Crystal record: SnGeSbGaS5 (P3m1)

SnGeSbGaS5 was modelled from Ge2SbGaTe5 (P3m1; itself made from Ge2Sb2Te5 by substitution) by replacing 50% of the Ge by Sn in an ordered pattern, then replacing Te by S.

rVV10: plane-wave DFT, gave the structure
r2SCAN+rVV10: meta-GGA DFT, at the rVV10 geometry

Computing times, on virtual CPUs of a shared Intel Xeon (Granite Rapids) server
Method | k-points | One run
rVV10 | 10×10×2 | 1.7 min on 1 CPU
r2SCAN+rVV10 | 10×10×2 | 44 s on 1 CPU
One run is the wall time to compute the 9-atom cell from scratch, at fixed geometry with those k-points, plus any analysis of its bands, orbitals and charges, which differs between methods.

A machine-learned potential finds that this structure, once disturbed, distorts and gains at least 27 meV per atom. In a related crystal, the band gap still moved on a denser k-mesh. The formation energy's elemental references include the S8 molecule. The geometry comes from the rVV10 functional, which tends to make lattice constants too large, by up to about 3%.

Trigonal, P3m1 (No. 156), with a = 3.882 Å, c = 15.611 Å
Ga 1a (0, 0, 0.3267)
Sn 1b (1/3, 2/3, 0.9011)
Ge 1c (2/3, 1/3, 0.1203)
Sb 1a (0, 0, 0.6640)
S 1a (0, 0, 0.0188), 1c (2/3, 1/3, 0.7866), 1b (1/3, 2/3, 0.2176), 1b (1/3, 2/3, 0.5706), 1c (2/3, 1/3, 0.3942)

Method | Band gap (eV) | Formation energy (eV/atom) | Volume per atom (Å³)
rVV10 | 0.24 | −0.458 | 22.63
r2SCAN+rVV10 | 0.33 | n/a | n/a